Relaxed structures: WVS2Te2

In WVS2Te2, every V atom was replaced by Ti, Nb or Ta. Each began in the structure of WVS2Te2, and the atoms and the lattice relaxed within its symmetry.

WVS2Te2 (P3m1), spin-polarized, relaxed in PBE+D3(BJ):
{"group": "P3m1", "cell": {"a": 3.33, "c": 12.617}, "sites": [["S", "1a", 0, 0, 0.1238], ["S", "1c", "2/3", "1/3", 0.6275], ["Te", "1a", 0, 0, 0.3933], ["Te", "1c", "2/3", "1/3", 0.8822], ["V", "1a", 0, 0, 0.7327], ["W", "1c", "2/3", "1/3", 0.2404]]}

WTiS2Te2 (P3m1), relaxed in PBE+D3(BJ):
{"group": "P3m1", "cell": {"a": 3.381, "c": 12.815}, "sites": [["S", "1a", 0, 0, 0.1275], ["S", "1c", "2/3", "1/3", 0.6241], ["Te", "1a", 0, 0, 0.3896], ["Te", "1c", "2/3", "1/3", 0.8866], ["Ti", "1a", 0, 0, 0.7313], ["W", "1c", "2/3", "1/3", 0.2409]]}

WNbS2Te2 (P3m1), relaxed in PBE+D3(BJ):
{"group": "P3m1", "cell": {"a": 3.393, "c": 12.767}, "sites": [["Nb", "1a", 0, 0, 0.7346], ["S", "1a", 0, 0, 0.1271], ["S", "1c", "2/3", "1/3", 0.6191], ["Te", "1a", 0, 0, 0.3893], ["Te", "1c", "2/3", "1/3", 0.8896], ["W", "1c", "2/3", "1/3", 0.2402]]}

WNbS2Te2 (P3m1), held on the lattice of WVS2Te2, relaxed in PBE+D3(BJ):
{"group": "P3m1", "cell": {"a": 3.33, "c": 12.617}, "sites": [["Nb", "1a", 0, 0, 0.7347], ["S", "1a", 0, 0, 0.1238], ["S", "1c", "2/3", "1/3", 0.616], ["Te", "1a", 0, 0, 0.3923], ["Te", "1c", "2/3", "1/3", 0.8933], ["W", "1c", "2/3", "1/3", 0.2399]]}
